Ca2PbMnO6 (I4/m)

Ca2PbMnO6 was built from Sr2ZrTiO6 (P4/mmm; itself made from SrTiO3 by substitution) by replacing Zr by Pb, then relaxing it anew from a structure of space group I4/m, then replacing Sr by Ca, then replacing Ti by Mn.

How was it computed?
PBEsol: plane-wave DFT (VASP), gave the structure
PET-OMat-S: machine-learned potential, relaxed for itself

Computing times, on virtual CPUs of a shared server
Method | k-points | One run
PBEsol (VASP) | 6×6×6 | 3.6 min on 2 CPUs
PET-OMat-S | n/a | under 1 s on 1 CPU
One run is the wall time to compute the 10-atom cell from scratch, at fixed geometry with those k-points, plus any analysis of its bands, orbitals and charges, which differs between methods.

A machine-learned potential finds that this structure, once disturbed, distorts and gains at least 46 meV per atom. Spin-orbit coupling is left out of the properties listed below, though the crystal holds Pb. The formation energy's elemental references include antiferromagnetic fcc Mn. Bulk Ca2PbMnO6 was computed with parallel spins. At its relaxed geometry under PBEsol, one antiparallel start ends about 25 meV per magnetic atom higher, and no other order was tried.

Where are the atoms?
The crystal is tetragonal (I4/m). Its primitive cell in extended XYZ format, in Å:
10
Lattice="-2.7226 2.7226 4.0378 2.7226 -2.7226 4.0378 2.7226 2.7226 -4.0378" pbc="T T T"
O 0 0 6.182
O 0 0 1.894
O 1.879 -1.033 4.038
O 0.844 3.756 0
O 1.033 1.879 4.038
O 1.689 0.844 0
Mn 0 0 0
Ca 2.723 0 2.019
Ca 0 2.723 2.019
Pb 0 0 4.038

What is known of its stability?
At 0 K, PET-OMat-S finds it unstable, with imaginary vibration at the zone centre (down to 165i cm⁻¹).

What does the calculation predict?
Property | Method and value
Band gap (eV) | PBEsol gives 0.47
Formation energy (eV/atom) | PBEsol gives −2.044
Spin moment per atom (μB) | PBEsol gives 0.30
Volume per atom (Å³) | PBEsol gives 11.97, PET-OMat-S gives 12.55

In PBEsol the valence edge is mainly Mn d and O p; the conduction edge is mainly Mn d and Pb s.